Tetragonal OsNi12Ga3 from first principles

OsNi12Ga3 was derived from RuNi12Ga3 (P4/mmm) by replacing Ru by Os.

Method
r2SCAN: meta-GGA DFT (VASP), gave the structure
PBEsol: plane-wave DFT (VASP), relaxed for itself
MACE-MPA-0: machine-learned potential, relaxed for itself

Computing times, on virtual CPUs of a shared Intel Xeon server
Method | k-points | One run
r2SCAN (VASP) | 9×9×2 | not given
PBEsol (VASP) | 9×9×2 | not given
MACE-MPA-0 | n/a | under 1 s on 1 CPU
PBEsol+DMFT (w2dynamics) | 10×10×2 | 23 min on 16 CPUs
One run is the wall time to compute the 16-atom cell from scratch, at fixed geometry with those k-points, plus any analysis of its bands, orbitals and charges, which differs between methods. DMFT's k-points and times are for primitive cells, which can have fewer atoms, and one run covers its bands and all the iterations of its loop.

The properties listed below are for a state with no moment on Ni. The density of states is a broadened average over interpolated bands, and can be 20% or more from the value at the Fermi level itself.

Structure
The crystal is tetragonal (P4/mmm). Its primitive cell in extended XYZ format, in Å:
16
Lattice="3.5472 0 0 0 3.5472 0 0 0 14.1616" pbc="T T T"
Ni 0 0 0
Ni 0 0 7.081
Ni 0 0 3.537
Ni 0 0 10.625
Ni 0 1.774 1.76
Ni 0 1.774 12.402
Ni 1.774 0 1.76
Ni 1.774 0 12.402
Ni 0 1.774 5.323
Ni 0 1.774 8.838
Ni 1.774 0 5.323
Ni 1.774 0 8.838
Ga 1.774 1.774 7.081
Ga 1.774 1.774 3.611
Ga 1.774 1.774 10.55
Os 1.774 1.774 0

Properties
Property | r2SCAN | PBEsol | MACE-MPA-0
Formation energy (eV/atom) | −0.172 | −0.222 | −0.187
Volume per atom (Å³) | 11.14 | 11.05 | 11.55
Bulk modulus (GPa) | n/a | n/a | 188
Density of states within 0.4 eV of E_F (states/eV per atom) | 0.99 | 1.07 | n/a

It has no band gap in r2SCAN, and the states at the Fermi level are mainly Ni d. Dynamical mean-field theory (PBEsol+DMFT in w2dynamics; U = 8.5 eV and J = 0.93 eV on Ni d) describes the paramagnet at 600 K. Such results depend on U and J. The paramagnet is a Fermi liquid. It has a mass enhancement of 1.6 and no large unscreened d moment.

Stability
At 0 K, MACE-MPA-0 finds no imaginary vibration in a supercell of 64 atoms.